Hexagonal YMn3V3Ge6 from first principles

YMn3V3Ge6 was derived from YMn3Nb3Ge6 (P6mm; itself made from TbMn6Sn6 by substitution) by replacing Nb by V.

The DFT code relaxed the cell in PBEsol, with the DFT code's soft PAW datasets, plane waves to 420 eV, Gaussian smearing of 0.1 eV. A copy was also relaxed with the machine-learned potential PET-OMat-S and r2SCAN.

Computing times, on virtual CPUs of a shared Intel Xeon (Granite Rapids) server
Method | k-points | One run
PBEsol | 7×7×4 | 3.4 min on 2 CPUs
r2SCAN | 7×7×4 | 2.3 min on 4 CPUs
PET-OMat-S | n/a | under 1 s on 1 CPU
One run is the wall time to compute the 13-atom cell from scratch, at fixed geometry with those k-points, plus any analysis of its bands, orbitals and charges, which differs between methods.

The formation energy's elemental references include antiferromagnetic fcc Mn. Bulk YMn3V3Ge6 was computed with parallel spins. At its relaxed geometry under PBEsol, the lower of two antiparallel starts ends about 20 meV per magnetic atom higher, and no other order was tried.

Property | PBEsol | PET-OMat-S | r2SCAN
Formation energy (eV/atom) | −0.429 | −0.396 | n/a
Spin moment per atom (μB) | 0.44 | n/a | 0.57
Volume per atom (Å³) | 14.49 | 15.04 | n/a
Bulk modulus (GPa) | n/a | 136 | n/a

It has no band gap in PBEsol, and the states at the Fermi level are mainly V d and Mn d.

At 0 K, PET-OMat-S finds no imaginary vibration in a supercell of 52 atoms.

The crystal is hexagonal (P6mm). Its primitive cell in POSCAR format:
YMn3V3Ge6
1.0
-2.5765 4.4626 0
-2.5765 -4.4626 0
0 0 8.1898
Mn Ge Y V
3 6 1 3
Direct
0.5 0 0.7493
0.5 0.5 0.7493
0 0.5 0.7493
0.3333 0.6667 0.9938
0.6667 0.3333 0.9938
0.3333 0.6667 0.5095
0.6667 0.3333 0.5095
0 0 0.6538
0 0 0.3426
0 0 0.9962
0.5 0 0.251
0.5 0.5 0.251
0 0.5 0.251